Relaxed structures: Sr2Pt4Zn3Al

One point defect at a time was put into Sr2Pt4Zn3Al: Zn vacancy (4-fold site); Zn-on-Pt antisite (site 1 of 3). The perfect cell has 40 atoms. Its lattice was held, and the atoms relaxed.

Sr2Pt4Zn3Al (P-4m2), relaxed in PBEsol:
{"group": "P-4m2", "cell": {"a": 4.211, "c": 10.706}, "sites": [["Al", "1d", 0, 0, 0.5], ["Pt", "1a", 0, 0, 0], ["Pt", "1b", 0.5, 0.5, 0], ["Pt", "2g", 0, 0.5, 0.6308], ["Sr", "2g", 0, 0.5, 0.2397], ["Zn", "1c", 0.5, 0.5, 0.5], ["Zn", "2g", 0, 0.5, 0.8678]]}

A neutral Zn vacancy (4-fold site) in Sr2Pt4Zn3Al (P-4m2), 40-atom cell, relaxed in r2SCAN:
{"group": "I-4m2", "cell": {"a": 8.527, "c": 21.325}, "sites": [["Al", "8h", 0.2489, 0.2511, 0.25], ["Pt", "2a", 0, 0, 0], ["Pt", "2b", 0, 0, 0.5], ["Pt", "4f", 0, 0.5, 0.0008], ["Pt", "8g", 0.2497, 0.2497, 0], ["Pt", "8i", 0, 0.2485, 0.6861], ["Pt", "8i", 0, 0.2572, 0.1872], ["Sr", "8i", 0, 0.2473, 0.8787], ["Sr", "8i", 0, 0.2514, 0.3781], ["Zn", "2d", 0, 0.5, 0.75], ["Zn", "4e", 0, 0, 0.2481], ["Zn", "8i", 0, 0.2502, 0.0664], ["Zn", "8i", 0, 0.2505, 0.5657]]}

A neutral Zn vacancy (4-fold site) in Sr2Pt4Zn3Al (P-4m2), 40-atom cell, relaxed in PBEsol:
{"group": "I-4m2", "cell": {"a": 8.422, "c": 21.411}, "sites": [["Al", "8h", 0.2491, 0.2509, 0.25], ["Pt", "2a", 0, 0, 0], ["Pt", "2b", 0, 0, 0.5], ["Pt", "4f", 0, 0.5, 0.0012], ["Pt", "8g", 0.2493, 0.2493, 0], ["Pt", "8i", 0, 0.2479, 0.6854], ["Pt", "8i", 0, 0.262, 0.1871], ["Sr", "8i", 0, 0.2472, 0.8786], ["Sr", "8i", 0, 0.2501, 0.3787], ["Zn", "2d", 0, 0.5, 0.75], ["Zn", "4e", 0, 0, 0.247], ["Zn", "8i", 0, 0.25, 0.0676], ["Zn", "8i", 0, 0.2511, 0.5662]]}

A neutral Zn-on-Pt antisite (site 1 of 3) in Sr2Pt4Zn3Al (P-4m2), 40-atom cell, relaxed in r2SCAN:
{"group": "I-4m2", "cell": {"a": 8.527, "c": 21.325}, "sites": [["Al", "2c", 0, 0.5, 0.25], ["Al", "2d", 0, 0.5, 0.75], ["Al", "4e", 0, 0, 0.2502], ["Pt", "2b", 0, 0, 0.5], ["Pt", "4f", 0, 0.5, 0.5002], ["Pt", "8g", 0.2481, 0.2481, 0], ["Pt", "8i", 0, 0.2495, 0.8146], ["Pt", "8i", 0, 0.2498, 0.3147], ["Sr", "8i", 0, 0.2495, 0.6203], ["Sr", "8i", 0, 0.2533, 0.1219], ["Zn", "2a", 0, 0, 0], ["Zn", "8h", 0.2498, 0.2502, 0.75], ["Zn", "8i", 0, 0.2501, 0.4348], ["Zn", "8i", 0, 0.2502, 0.9342]]}

A neutral Zn-on-Pt antisite (site 1 of 3) in Sr2Pt4Zn3Al (P-4m2), 40-atom cell, relaxed in PBEsol:
{"group": "I-4m2", "cell": {"a": 8.422, "c": 21.411}, "sites": [["Al", "2c", 0, 0.5, 0.25], ["Al", "2d", 0, 0.5, 0.75], ["Al", "4e", 0, 0, 0.25], ["Pt", "2b", 0, 0, 0.5], ["Pt", "4f", 0, 0.5, 0.5001], ["Pt", "8g", 0.2488, 0.2488, 0], ["Pt", "8i", 0, 0.2496, 0.8156], ["Pt", "8i", 0, 0.2496, 0.3154], ["Sr", "8i", 0, 0.2495, 0.6205], ["Sr", "8i", 0, 0.2532, 0.1221], ["Zn", "2a", 0, 0, 0], ["Zn", "8h", 0.2497, 0.2503, 0.75], ["Zn", "8i", 0, 0.2502, 0.9336], ["Zn", "8i", 0, 0.2503, 0.4337]]}
